Relaxed structures: Sr2SnO4

A uniaxial stress strained Sr2SnO4 along [010]. Positive strain is tensile. The atoms and the rest of the lattice relaxed, so that the only stress is the imposed one.

Sr2SnO4 (P21/c), relaxed in r2SCAN (VASP):
{"group": "P2_1/c", "cell": {"a": 6.112, "b": 7.483, "c": 11.157, "beta": 114.93}, "sites": [["O", "4e", 0.136, 0.6603, 0.6352], ["O", "4e", 0.2592, 0.0324, 0.5422], ["O", "4e", 0.2954, 0.2359, 0.2881], ["O", "4e", 0.3004, 0.6467, 0.4209], ["Sn", "4e", 0.3675, 0.7127, 0.0827], ["Sr", "4e", 0.0032, 0.5029, 0.2078], ["Sr", "4e", 0.2737, 0.1487, 0.0616]]}

Sr2SnO4 (P21/c), -0.8% uniaxial strain along [010], relaxed in r2SCAN (VASP):
{"group": "P2_1/c", "cell": {"a": 6.11, "b": 7.423, "c": 11.232, "beta": 115.07}, "sites": [["O", "4e", 0.1359, 0.6626, 0.6354], ["O", "4e", 0.2593, 0.0348, 0.5389], ["O", "4e", 0.2968, 0.2362, 0.2867], ["O", "4e", 0.2991, 0.6465, 0.4216], ["Sn", "4e", 0.3676, 0.7112, 0.0824], ["Sr", "4e", 0.002, 0.5027, 0.2084], ["Sr", "4e", 0.2745, 0.1471, 0.0621]]}

Sr2SnO4 (P21/c), -0.8% uniaxial strain along [010], relaxed in PBEsol (VASP):
{"group": "P2_1/c", "cell": {"a": 6.066, "b": 7.381, "c": 11.21, "beta": 115.1}, "sites": [["O", "4e", 0.1346, 0.6642, 0.6355], ["O", "4e", 0.2595, 0.0373, 0.5348], ["O", "4e", 0.2948, 0.2359, 0.2838], ["O", "4e", 0.2996, 0.6438, 0.4215], ["Sn", "4e", 0.3689, 0.7098, 0.0818], ["Sr", "4e", 0.0024, 0.5037, 0.2095], ["Sr", "4e", 0.2743, 0.146, 0.0623]]}

Sr2SnO4 (P21/c), +0.8% uniaxial strain along [010], relaxed in r2SCAN (VASP):
{"group": "P2_1/c", "cell": {"a": 6.113, "b": 7.543, "c": 11.095, "beta": 114.85}, "sites": [["O", "4e", 0.1363, 0.6581, 0.6349], ["O", "4e", 0.2593, 0.0301, 0.5448], ["O", "4e", 0.2942, 0.2357, 0.2893], ["O", "4e", 0.3017, 0.647, 0.4202], ["Sn", "4e", 0.3673, 0.7139, 0.083], ["Sr", "4e", 0.0038, 0.5028, 0.2074], ["Sr", "4e", 0.2728, 0.1502, 0.0613]]}

Sr2SnO4 (P21/c), +0.8% uniaxial strain along [010], relaxed in PBEsol (VASP):
{"group": "P2_1/c", "cell": {"a": 6.072, "b": 7.5, "c": 11.054, "beta": 114.82}, "sites": [["O", "4e", 0.1346, 0.659, 0.6351], ["O", "4e", 0.2588, 0.0325, 0.5422], ["O", "4e", 0.2921, 0.2355, 0.2871], ["O", "4e", 0.3022, 0.6443, 0.42], ["Sn", "4e", 0.3682, 0.7129, 0.0825], ["Sr", "4e", 0.0045, 0.5038, 0.2079], ["Sr", "4e", 0.2727, 0.1489, 0.0614]]}

Sr2SnO4 (P21/c), +1.6% uniaxial strain along [010], relaxed in r2SCAN (VASP):
{"group": "P2_1/c", "cell": {"a": 6.112, "b": 7.602, "c": 11.048, "beta": 114.83}, "sites": [["O", "4e", 0.1365, 0.656, 0.6345], ["O", "4e", 0.2596, 0.0279, 0.5467], ["O", "4e", 0.2933, 0.2359, 0.2904], ["O", "4e", 0.3025, 0.6473, 0.4194], ["Sn", "4e", 0.3669, 0.7151, 0.083], ["Sr", "4e", 0.0038, 0.5025, 0.2073], ["Sr", "4e", 0.2724, 0.1517, 0.0612]]}

Sr2SnO4 (P21/c), +1.6% uniaxial strain along [010], relaxed in PBEsol (VASP):
{"group": "P2_1/c", "cell": {"a": 6.078, "b": 7.559, "c": 10.981, "beta": 114.7}, "sites": [["O", "4e", 0.135, 0.6564, 0.6347], ["O", "4e", 0.2587, 0.0299, 0.545], ["O", "4e", 0.2908, 0.2353, 0.2886], ["O", "4e", 0.3038, 0.6448, 0.419], ["Sn", "4e", 0.3681, 0.7144, 0.0827], ["Sr", "4e", 0.0051, 0.5036, 0.2074], ["Sr", "4e", 0.2718, 0.1506, 0.061]]}

Sr2SnO4 (P21/c), +1.6% uniaxial strain along [010], other dimensions held, relaxed in r2SCAN (VASP):
{"group": "P2_1/c", "cell": {"a": 6.11, "b": 7.602, "c": 11.16, "beta": 114.93}, "sites": [["O", "4e", 0.1357, 0.6578, 0.6344], ["O", "4e", 0.2596, 0.0288, 0.5448], ["O", "4e", 0.2948, 0.2356, 0.2892], ["O", "4e", 0.3014, 0.6475, 0.4206], ["Sn", "4e", 0.3662, 0.7143, 0.0826], ["Sr", "4e", 0.0029, 0.5027, 0.208], ["Sr", "4e", 0.2732, 0.1518, 0.0617]]}

Sr2SnO4 (P21/c), +1.6% uniaxial strain along [010], other dimensions held, relaxed in PBEsol (VASP):
{"group": "P2_1/c", "cell": {"a": 6.071, "b": 7.559, "c": 11.116, "beta": 114.88}, "sites": [["O", "4e", 0.1339, 0.6587, 0.6345], ["O", "4e", 0.2588, 0.0311, 0.5418], ["O", "4e", 0.2929, 0.2352, 0.287], ["O", "4e", 0.3023, 0.6448, 0.4205], ["Sn", "4e", 0.367, 0.7133, 0.0821], ["Sr", "4e", 0.0037, 0.5036, 0.2086], ["Sr", "4e", 0.273, 0.1506, 0.0618]]}
